Relaxed structures: WRh2

In WRh2, every W atom was replaced by Mo or Re. Each began in the structure of WRh2, and the atoms and the lattice relaxed within its symmetry.

WRh2 (Immm), relaxed in LDA+SOC (VASP):
{"group": "Immm", "cell": {"a": 2.699, "b": 3.783, "c": 8.162}, "sites": [["Rh", "4i", 0, 0, 0.3343], ["W", "2a", 0, 0, 0]]}

WRh2 (Immm), relaxed in r2SCAN+SOC (our DFT code):
{"group": "Immm", "cell": {"a": 2.734, "b": 3.799, "c": 8.284}, "sites": [["Rh", "4i", 0, 0, 0.3351], ["W", "2a", 0, 0, 0]]}

WRh2 (Immm), relaxed in MS-PBEl (VASP):
{"group": "Immm", "cell": {"a": 2.726, "b": 3.804, "c": 8.263}, "sites": [["Rh", "4i", 0, 0, 0.3348], ["W", "2a", 0, 0, 0]]}

WRh2 (Immm), relaxed in HSE06 (our DFT code):
{"group": "Immm", "cell": {"a": 2.723, "b": 3.766, "c": 8.281}, "sites": [["Rh", "4i", 0, 0, 0.3361], ["W", "2a", 0, 0, 0]]}

WRh2 (Immm), relaxed in HISS (our DFT code):
{"group": "Immm", "cell": {"a": 2.716, "b": 3.742, "c": 8.28}, "sites": [["Rh", "4i", 0, 0, 0.3365], ["W", "2a", 0, 0, 0]]}

MoRh2 (Immm), relaxed in PBEsol (our DFT code):
{"group": "Immm", "cell": {"a": 2.696, "b": 3.822, "c": 8.169}, "sites": [["Mo", "2a", 0, 0, 0], ["Rh", "4i", 0, 0, 0.3338]]}

MoRh2 (Immm), relaxed in MS-PBEl (VASP):
{"group": "Immm", "cell": {"a": 2.709, "b": 3.828, "c": 8.218}, "sites": [["Mo", "2a", 0, 0, 0], ["Rh", "4i", 0, 0, 0.3339]]}

MoRh2 (Immm), relaxed in HSE06 (our DFT code):
{"group": "Immm", "cell": {"a": 2.702, "b": 3.784, "c": 8.223}, "sites": [["Mo", "2a", 0, 0, 0], ["Rh", "4i", 0, 0, 0.3355]]}

ReRh2 (Immm), relaxed in PBEsol (our DFT code):
{"group": "Immm", "cell": {"a": 2.683, "b": 3.807, "c": 8.078}, "sites": [["Re", "2a", 0, 0, 0], ["Rh", "4i", 0, 0, 0.336]]}

ReRh2 (Immm), relaxed in LDA+SOC (VASP):
{"group": "Immm", "cell": {"a": 2.671, "b": 3.79, "c": 8.037}, "sites": [["Re", "2a", 0, 0, 0], ["Rh", "4i", 0, 0, 0.3357]]}

ReRh2 (Immm), relaxed in r2SCAN+SOC (our DFT code):
{"group": "Immm", "cell": {"a": 2.694, "b": 3.825, "c": 8.114}, "sites": [["Re", "2a", 0, 0, 0], ["Rh", "4i", 0, 0, 0.3361]]}

ReRh2 (Immm), relaxed in MS-PBEl (VASP):
{"group": "Immm", "cell": {"a": 2.686, "b": 3.813, "c": 8.098}, "sites": [["Re", "2a", 0, 0, 0], ["Rh", "4i", 0, 0, 0.3363]]}

ReRh2 (Immm), relaxed in HSE06 (our DFT code):
{"group": "Immm", "cell": {"a": 2.674, "b": 3.805, "c": 8.077}, "sites": [["Re", "2a", 0, 0, 0], ["Rh", "4i", 0, 0, 0.3363]]}

ReRh2 (Immm), relaxed in HISS (our DFT code):
{"group": "Immm", "cell": {"a": 2.66, "b": 3.797, "c": 8.046}, "sites": [["Re", "2a", 0, 0, 0], ["Rh", "4i", 0, 0, 0.3363]]}
